Relaxed structures: AuSn2

Films of AuSn2 with (001) faces were cut to different thicknesses. Each has the bulk's composition, and bare surfaces. The in-plane lattice was held at the bulk's, and all atoms relaxed.

AuSn2 (C2/c), relaxed in r2SCAN:
{"group": "C2/c", "cell": {"a": 8.27, "b": 7.993, "c": 5.369, "beta": 126.27}, "sites": [["Au", "4e", 0, 0.098, 0.75], ["Sn", "8f", 0.1733, 0.3673, 0.6317]]}

The (001) surface of AuSn2 (C2/c), 4.3 Å film, relaxed in r2SCAN:
6
Lattice="5.7504 -0.0447 0 -0.1498 5.7487 0 0 0 16.1361" pbc="T T F"
Sn 2.55 1.823 6.492
Au 0.001 1.228 7.247
Sn 0.303 4.042 7.349
Sn 3.103 3.816 8.787
Au 3.555 0.882 8.89
Sn 1.006 0.287 9.644

The (001) surface of AuSn2 (C2/c), 4.3 Å film, relaxed in PBEsol:
6
Lattice="5.6952 -0.1098 0 -0.214 5.6922 0 0 0 16.1361" pbc="T T F"
Sn 2.537 1.727 6.52
Au 5.648 1.084 7.189
Sn 0.239 3.989 7.342
Sn 3.045 3.751 8.794
Au 3.544 0.854 8.947
Sn 0.961 0.321 9.616

The (001) surface of AuSn2 (C2/c), 6.4 Å film, relaxed in r2SCAN:
9
Lattice="5.7504 -0.0447 0 -0.1498 5.7487 0 0 0 18.2771" pbc="T T F"
Sn 2.747 0.751 6.537
Au 0.132 1.044 7.247
Sn 0.454 3.904 7.534
Sn 3.335 4.002 8.366
Au 3.638 1.096 9.139
Sn 0.799 0.891 9.911
Sn 0.604 3.758 10.743
Au 3.5 3.338 11.03
Sn 3.309 0.199 11.74

The (001) surface of AuSn2 (C2/c), 6.4 Å film, relaxed in PBEsol:
9
Lattice="5.6952 -0.1098 0 -0.214 5.6922 0 0 0 18.2771" pbc="T T F"
Sn 2.669 0.821 6.565
Au -0.002 1.028 7.148
Sn 0.386 3.865 7.52
Sn 3.243 3.973 8.492
Au 3.624 1.078 9.139
Sn 0.83 0.86 9.785
Sn 0.561 3.693 10.757
Au 3.426 3.143 11.129
Sn 3.384 0.118 11.712

The (001) surface of AuSn2 (C2/c), 8.6 Å film, relaxed in r2SCAN:
12
Lattice="5.7504 -0.0447 0 -0.1498 5.7487 0 0 0 20.4182" pbc="T T F"
Sn 3.429 0.893 6.72
Au 0.571 0.885 6.864
Sn 0.525 3.747 7.22
Sn 3.393 3.778 8.273
Au 3.574 0.816 9.442
Sn 0.692 0.702 9.786
Sn 0.67 3.563 10.632
Au 3.538 3.404 10.976
Sn 3.719 0.442 12.146
Sn 0.836 0.517 13.198
Au 0.791 3.379 13.555
Sn 3.683 3.326 13.698

The (001) surface of AuSn2 (C2/c), 8.6 Å film, relaxed in PBEsol:
12
Lattice="5.6952 -0.1098 0 -0.214 5.6922 0 0 0 20.4182" pbc="T T F"
Sn 2.855 0.61 6.644
Au 0.091 0.926 7.113
Sn 0.296 3.738 7.324
Sn 3.154 3.783 8.462
Au 3.594 0.931 9.267
Sn 0.825 0.692 9.82
Sn 0.475 3.514 10.598
Au 3.401 3.165 11.151
Sn 3.841 0.313 11.956
Sn 1.004 0.468 13.094
Au 1.209 3.28 13.305
Sn 4.14 3.486 13.774

The (001) surface of AuSn2 (C2/c), 10.7 Å film, relaxed in r2SCAN:
15
Lattice="5.7504 -0.0447 0 -0.1498 5.7487 0 0 0 22.5592" pbc="T T F"
Au 0.57 0.759 6.777
Sn 3.459 0.826 6.965
Sn 0.454 3.626 7.13
Sn 3.375 3.693 8.513
Sn 0.701 0.727 9.522
Au 3.559 0.789 9.683
Sn 0.5 3.588 10.232
Au 3.596 3.248 11.28
Sn 3.992 0.159 12.328
Au 1.139 3.166 12.877
Sn 1.129 0.307 13.037
Sn 4.045 3.035 14.046
Sn 4.031 0.113 15.429
Sn 1.177 3.066 15.594
Au 1.162 0.177 15.782

The (001) surface of AuSn2 (C2/c), 10.7 Å film, relaxed in PBEsol:
15
Lattice="5.6952 -0.1098 0 -0.214 5.6922 0 0 0 22.5592" pbc="T T F"
Au 0.503 0.8 6.775
Sn 3.361 0.854 6.917
Sn 0.367 3.641 7.188
Sn 3.244 3.692 8.539
Sn 0.658 0.748 9.539
Au 3.478 0.779 9.626
Sn 0.413 3.583 10.329
Au 3.454 3.102 11.28
Sn 3.99 0.071 12.23
Au 1.13 3.085 12.933
Sn 1.151 0.264 13.02
Sn 4.047 2.904 14.02
Sn 4.049 0.026 15.371
Sn 1.208 2.969 15.642
Au 1.205 0.11 15.784
